Relaxed structures: BiTaO4

The crystal structure of BiTaO4 was changed from Cmmm to I41/a or I41/amd. The composition was held, and the atoms and the lattice relaxed within each structure's symmetry.

BiTaO4 (I41/a), unstable to distortion according to a learned potential, relaxed in PBE (Quantum ESPRESSO):
{"group": "I4_1/a", "origin": 2, "cell": {"a": 5.373, "c": 11.469}, "sites": [["Bi", "4b", 0, 0.25, 0.625], ["O", "16f", 0.1699, 0.4941, 0.213], ["Ta", "4a", 0, 0.25, 0.125]]}

BiTaO4 (I41/amd), relaxed in PBE (Quantum ESPRESSO):
{"group": "I4_1/amd", "origin": 2, "cell": {"a": 7.529, "c": 6.844}, "sites": [["Bi", "4b", 0, 0.25, 0.375], ["O", "16h", 0, 0.0603, 0.6996], ["Ta", "4a", 0, 0.25, 0.875]]}
